Relaxed structures: TiSi6C7

The amount of Al in TiSi6C7 was varied, by putting it in place of one Si atom (site 6 of 6) in cells of 42 and 14 atoms. In each cell the atoms and the lattice relaxed.

TiSi6C7 (R3m), relaxed in r2SCAN+rVV10 (VASP):
{"group": "R3m", "cell": {"a": 3.102, "c": 53.824}, "sites": [["C", "3a", 0, 0, 0.1568], ["C", "3a", 0, 0, 0.2502], ["C", "3a", 0, 0, 0.3896], ["C", "3a", 0, 0, 0.5367], ["C", "3a", 0, 0, 0.6767], ["C", "3a", 0, 0, 0.7771], ["C", "3a", 0, 0, 0.9634], ["Si", "3a", 0, 0, 0.1919], ["Si", "3a", 0, 0, 0.2853], ["Si", "3a", 0, 0, 0.5719], ["Si", "3a", 0, 0, 0.712], ["Si", "3a", 0, 0, 0.8119], ["Si", "3a", 0, 0, 0.9986], ["Ti", "3a", 0, 0, 0.4281]]}

Al substituting for Si (site 6 of 6) in TiSi6C7 (R3m), 5.56% Al, spin-polarized, relaxed in PBEsol (VASP):
42
Lattice="4.6683 2.6955 -0.0002 0 -5.391 0.0003 0 1.7981 -17.988" pbc="T T T"
C 1.632 -2.65 -17.404
C 0 -0.086 -17.404
C 3.036 0.046 -17.404
Si 1.562 -2.69 -15.522
Si 0 -0.004 -15.523
Si 3.106 0.006 -15.523
C 0 -1.806 -14.919
C 3.122 -1.789 -14.919
C 1.546 0.907 -14.919
Ti 0 -1.798 -12.865
Ti 3.114 -1.796 -12.865
Ti 1.555 0.9 -12.865
C 1.555 -2.696 -12.036
C 0 0.001 -12.035
C 3.113 -0.001 -12.036
Si 1.556 -2.696 -10.158
Si 0 0 -10.158
Si 3.112 0 -10.158
C 0 -3.594 -9.533
C 1.556 -0.899 -9.534
C 3.112 1.797 -9.534
Si 0 -3.594 -7.639
Si 1.556 -0.899 -7.639
Si 3.112 1.797 -7.639
C 0 -1.796 -7.026
C 3.113 -1.798 -7.026
C 1.555 0.898 -7.026
Si 0 -1.794 -5.124
Si 3.115 -1.798 -5.124
Si 1.554 0.897 -5.124
C 0 -3.586 -4.508
C 1.562 -0.901 -4.508
C 3.106 1.794 -4.509
Si 0 -3.598 -2.603
Si 1.553 -0.897 -2.604
Si 3.115 1.799 -2.604
C 0 0 -2.065
C 1.556 -2.696 -1.979
C 3.112 0 -1.979
Si 1.556 -2.695 -0.071
Al 0 0 -0.07
Si 3.112 0 -0.071

Al substituting for Si (site 6 of 6) in TiSi6C7 (R3m), 5.56% Al, spin-polarized, relaxed in r2SCAN+rVV10 (VASP):
42
Lattice="4.6661 2.6939 -0.0003 0 -5.3877 0.0005 0 1.7977 -17.9872" pbc="T T T"
C 1.629 -2.648 -17.41
C 0 -0.083 -17.41
C 3.037 0.045 -17.41
Si 1.561 -2.688 -15.532
Si 0 -0.004 -15.532
Si 3.105 0.006 -15.532
C 0 -1.804 -14.927
C 3.12 -1.788 -14.927
C 1.546 0.906 -14.928
Ti 0 -1.798 -12.86
Ti 3.112 -1.796 -12.86
Ti 1.554 0.898 -12.86
C 1.555 -2.695 -12.022
C 0 0 -12.021
C 3.111 -0.001 -12.022
Si 1.555 -2.694 -10.15
Si 0 0 -10.149
Si 3.111 0 -10.15
C 0 -3.591 -9.526
C 1.556 -0.898 -9.527
C 3.11 1.796 -9.527
Si 0 -3.591 -7.635
Si 1.556 -0.898 -7.636
Si 3.11 1.796 -7.636
C 0 -1.794 -7.023
C 3.112 -1.796 -7.023
C 1.554 0.898 -7.024
Si 0 -1.792 -5.123
Si 3.113 -1.796 -5.123
Si 1.553 0.898 -5.124
C 0 -3.584 -4.508
C 1.561 -0.9 -4.508
C 3.105 1.794 -4.509
Si 0 -3.596 -2.606
Si 1.551 -0.895 -2.606
Si 3.115 1.799 -2.607
C 0 0.001 -2.067
C 1.555 -2.693 -1.982
C 3.111 0.001 -1.982
Si 1.555 -2.693 -0.076
Al 0 0.001 -0.077
Si 3.111 0.001 -0.076

Al substituting for Si (site 6 of 6) in TiSi6C7 (R3m), 16.7% Al, spin-polarized, relaxed in PBEsol (VASP):
14
Lattice="1.5552 -2.6937 0 1.5552 2.6937 0 -1.5552 0.8979 18.2863" pbc="T T T"
C 1.555 0.898 0.737
Si 1.555 0.898 2.6
C 1.555 -0.898 3.212
Ti 1.555 -0.898 5.27
C 1.555 0.898 6.101
Si 1.555 0.898 7.981
C 0 0 8.603
Si 0 0 10.501
C 0 1.796 11.113
Si 0 1.796 13.018
C 0 0 13.635
Si 0 0 15.545
C 1.555 0.898 16.138
Al 1.555 0.898 18.122

Al substituting for Si (site 6 of 6) in TiSi6C7 (R3m), 16.7% Al, spin-polarized, relaxed in r2SCAN+rVV10 (VASP):
14
Lattice="1.5551 -2.6935 0 1.5551 2.6935 0 -1.5551 0.8978 18.2729" pbc="T T T"
C 1.555 0.898 0.726
Si 1.555 0.898 2.586
C 1.555 -0.898 3.198
Ti 1.555 -0.898 5.269
C 1.555 0.898 6.106
Si 1.555 0.898 7.981
C 0 0 8.602
Si 0 0 10.496
C 0 1.796 11.108
Si 0 1.796 13.01
C 0 0 13.627
Si 0 0 15.535
C 1.555 0.898 16.128
Al 1.555 0.898 18.109
